Cubic Zr4Ir7Ge6 from first principles

Zr4Ir7Ge6 was built from Zr4Co7Ge6 (Im-3m) by replacing Co by Ir.

VASP relaxed the cell in r2SCAN, with PBE PAW potentials (Ge_d, Zr_sv, Ir), a 500 eV cutoff, Gaussian smearing of 0.1 eV. A copy was also relaxed with the machine-learned potential PET-OMat-S.

Computing times, on virtual CPUs of a shared Intel Xeon server
Method | k-points | One run
r2SCAN (VASP) | 6×6×6 | 2.8 min on 12 CPUs
TPSS (VASP) | 6×6×6 | 5.9 min on 4 CPUs
PET-OMat-S | n/a | under 1 s on 1 CPU
One run is the wall time to compute the 17-atom cell from scratch, at fixed geometry with those k-points, plus any analysis of its bands, orbitals and charges, which differs between methods.

The density of states is a broadened average over interpolated bands, and can be 20% or more from the value at the Fermi level itself.

data_Zr4Ir7Ge6
_symmetry_space_group_name_H-M 'Im-3m'
_symmetry_Int_Tables_number 229
_cell_length_a 8.191
_cell_length_b 8.191
_cell_length_c 8.191
_cell_angle_alpha 90
_cell_angle_beta 90
_cell_angle_gamma 90
loop_
_atom_site_label
_atom_site_fract_x
_atom_site_fract_y
_atom_site_fract_z
Ir1 0 0 0
Ir2 0 0.25 0.5
Ge1 0 0 0.3146
Zr1 0.25 0.25 0.25

At 0 K, PET-OMat-S finds it unstable, with imaginary vibration at the zone centre (down to 34i cm⁻¹).

Method | Formation energy (eV/atom) | Volume per atom (Å³) | Bulk modulus (GPa) | Density of states within 0.4 eV of E_F (states/eV per atom)
r2SCAN | −0.859 | 16.16 | n/a | 0.28
PET-OMat-S | −0.757 | 16.43 | 194 | n/a

It has no band gap in r2SCAN, and the states at the Fermi level are mainly Ir d and Zr d.